Tetragonal TmCr4Sb2 from first principles

The starting structure is that of HoNi4As2 (P42/mnm), with Ho replaced by Tm, Ni replaced by Cr, and As replaced by Sb.

Method
VASP relaxed the atoms and the lattice in PBE, with PBE PAW potentials (Cr_pv, Sb, Tm_3), a 520 eV cutoff, Gaussian smearing of 0.1 eV and 4×4×4 k-points along the computed cell's own vectors. The spins are collinear and spin–orbit coupling is left out, so no moment has an orbital part. An atom's moment is the part within a sphere round it, so the atoms' moments needn't add up to the cell's. In a test, such moments on V to Ni lay typically 0.2 to 0.4 μB from measured ordered moments. In a test, a search of spin orders like the one below ended with antiparallel spins for three in four known antiferromagnets, and with parallel ones for seven in eight ferromagnets.

Computing times, on virtual CPUs of a shared Intel Xeon server
Method | k-points | Work | Runs | Total CPU time
PBE (VASP) | 4×4×4 | 1 cell of 28 atoms, relaxed | 12 | 19 h
A total includes any relaxation, mostly from another method's geometry, and further runs for band edges, spin states, other properties or references, whose cells and meshes can differ.

A machine-learned potential finds that the relaxed structure, once disturbed, distorts and gains about 21 meV per atom or more. The relaxed crystal lies within 0.1 Å of the higher symmetry P42/mnm. In a test of crystals so near a higher symmetry, about one in twenty had stopped over 1 meV per atom short of its minimum. The 4f electrons of Tm are frozen in the core, as in Tm³⁺, so no computed moment includes theirs. By Hund's rules the free ion has 7 μB, from spin and orbit together, and a crystal's field can lower that. The PBE formation energy is against the pure elements, each relaxed by the same method, and has no fitted corrections. In a test on known compounds, such values lay typically 0.05 eV per atom from measured enthalpies, and over 0.18 in one case of ten. It doesn't show whether the crystal is stable against other compounds.

Results
Property | Method and value
Net spin moment of the 28-atom cell, without the 4f electrons of Tm | PBE gives 0.00 μB
Formation energy | PBE gives −0.003 eV/atom
Volume | PBE gives 17.49 Å³ per atom

In PBE the state given has antiparallel spins that cancel, and no gap or one of under 0.1 eV. Its spins started with sizes of 3 μB on Cr. The cell was doubled to hold this order. The crystal was first relaxed from a start with parallel spins, and two other patterns of signs were then tried at that geometry. The lower lay 5 meV per atom of Cr below the first state, so it was relaxed in its turn and is the one given. The first had no atom with a moment of 0.1 μB or more, with a net moment of 0.00 μB for this cell. So small a difference leaves the true order open. The relaxation kept the symmetry of the atoms and their starting spins. Any distortions of under 0.02 Å were then averaged out. The crystal started in the space group P42/mnm and ended in P42nm. That change may belong to this one state at 0 K, and need not be seen in a sample.

Structure
The crystal is tetragonal (P42nm). Its 28-atom cell in extended XYZ format, in Å:
28
Lattice="0 0 8.6746 -7.5132 0 -4.3373 0 -7.5132 4.3373" pbc="T T T"
Cr -3.032 -6.73 2.173
Cr -4.481 -0.783 2.173
Cr -6.789 -4.539 0.005
Cr -0.724 -2.974 8.679
Cr -6.73 -3.032 2.173
Cr -0.783 -4.481 2.173
Cr -4.539 -6.789 8.679
Cr -2.974 -0.724 0.005
Cr -3.032 -6.73 6.511
Cr -4.481 -0.783 6.511
Cr -6.789 -4.539 4.342
Cr -0.724 -2.974 4.342
Cr -6.73 -3.032 6.511
Cr -0.783 -4.481 6.511
Cr -4.539 -6.789 4.342
Cr -2.974 -0.724 4.342
Sb -2.159 -2.159 2.166
Sb -5.354 -5.354 2.166
Sb -5.916 -1.597 -0.002
Sb -1.597 -5.916 8.672
Sb -2.159 -2.159 6.504
Sb -5.354 -5.354 6.504
Sb -5.916 -1.597 4.335
Sb -1.597 -5.916 4.335
Tm -3.757 -3.757 8.661
Tm 0 0 2.155
Tm -3.757 -3.757 4.324
Tm 0 0 6.492

Spin moments in μB, without the 4f electrons of Tm, in the same order of atoms:
PBE: 1.03 1.03 1.03 1.03 −1.03 −1.03 −1.03 −1.03 −1.03 −1.03 −1.03 −1.03 1.03 1.03 1.03 1.03 0.00 0.00 0.00 0.00 0.00 0.00 0.00 0.00 0.00 0.00 0.00 0.00